Relaxed structures: CsInMoWO8

One point defect at a time was put into CsInMoWO8: O vacancy (site 2 of 4); O vacancy (site 4 of 4); Cs interstitial. The perfect cell has 36 atoms. Its lattice was held, and the atoms relaxed.

A neutral O vacancy (site 2 of 4) in CsInMoWO8 (P3m1), 36-atom cell, relaxed in PBE:
{"group": "R3", "cell": {"a": 10.296, "c": 25.367}, "sites": [["Cs", "9b", 0.0134, 0.6792, 0.4997], ["In", "9b", 0.0022, 0.6685, 0.3336], ["Mo", "3a", 0, 0, 0.0624], ["Mo", "3a", 0, 0, 0.4067], ["Mo", "3a", 0, 0, 0.7399], ["O", "3a", 0, 0, 0.4751], ["O", "3a", 0, 0, 0.8083], ["O", "9b", 0.0007, 0.501, 0.9478], ["O", "9b", 0.0017, 0.5, 0.2827], ["O", "9b", 0.002, 0.3313, 0.8585], ["O", "9b", 0.006, 0.8381, 0.3849], ["O", "9b", 0.1632, 0.6679, 0.7191], ["O", "9b", 0.1669, 0.3347, 0.95], ["O", "9b", 0.1679, 0.1617, 0.7182], ["W", "9b", 0.0007, 0.3335, 0.9276]]}

A neutral O vacancy (site 4 of 4) in CsInMoWO8 (P3m1), 36-atom cell, relaxed in PBE:
35
Lattice="-5.1482 0 -8.917 -5.1482 0 8.917 -5.1482 8.4558 -2.9723" pbc="T T T"
O -11.045 7.064 -7.432
Mo -6.665 6.981 -5.602
O -8.369 7.438 -5.6
O -6.471 5.314 -5.269
O -4.364 1.173 -4.599
O -11.09 7.226 -4.375
In -5.318 8.266 -3.273
O -6.903 1.253 -3.088
W -8.587 1.893 -3.082
O -11.948 4.846 -3.065
In -5.163 0.013 -2.984
O -8.515 3.641 -2.997
Mo -11.983 6.578 -2.959
O -13.693 7.063 -3.041
Cs -5.075 4.169 -2.812
O -9.464 1.331 -1.624
O -4.339 1.436 -1.569
O -6.069 7.054 -1.496
O -11.209 7.033 -1.39
Cs -10.186 4.126 -0.106
O -1.797 1.34 -0.039
W -3.503 1.882 -0.03
O -6.941 4.852 0.044
Mo -6.855 6.584 0.029
In -10.299 8.442 -0.017
O -3.507 3.635 0.083
O -8.534 7.213 0.09
O -9.524 1 1.328
O -4.383 1.224 1.391
O -10.939 7.43 1.85
O -8.703 3.389 2.678
W -8.689 1.637 2.783
O -6.961 1.133 2.856
Cs -5.421 4.165 2.933
O -4.329 1.451 4.324

A neutral Cs interstitial in CsInMoWO8 (P3m1), 36-atom cell, spin-polarized, relaxed in PBE:
37
Lattice="-5.1482 0 -8.917 -5.1482 0 8.917 -5.1482 8.4558 -2.9723" pbc="T T T"
O -10.922 7.002 -7.544
Cs -9.856 4.377 -5.968
O -8.317 7.324 -5.952
Mo -6.67 6.684 -5.916
O -6.735 4.948 -5.823
O -4.377 1.659 -4.472
O -5.714 7.251 -4.497
O -10.962 7.009 -4.397
O -8.456 3.682 -3.091
In -5.097 0.103 -2.996
O -7.217 1.062 -3.003
W -8.763 1.955 -3.005
O -13.361 7.819 -2.991
Mo -11.889 6.791 -2.878
Cs -5.319 4.229 -2.792
O -12.405 5.132 -2.833
O -5.696 7.165 -1.563
O -9.691 1.628 -1.489
O -10.803 7.068 -1.468
O -4.446 1.574 -1.427
O -7.143 5.091 -0.222
Cs -10.48 4.277 -0.149
Mo -6.718 6.773 -0.134
In -10.235 0.197 0.017
O -8.24 7.717 0.042
O -1.918 1.101 0.051
W -3.514 1.926 0.069
O -3.258 3.664 0.134
O -4.515 1.508 1.514
O -9.613 1.612 1.508
O -10.862 7.07 1.518
W -8.545 1.848 2.949
O -7.915 3.49 2.899
In -5.114 0.058 2.973
O -7.173 0.7 2.964
Cs -8.318 6.265 2.969
O -4.612 1.51 4.473
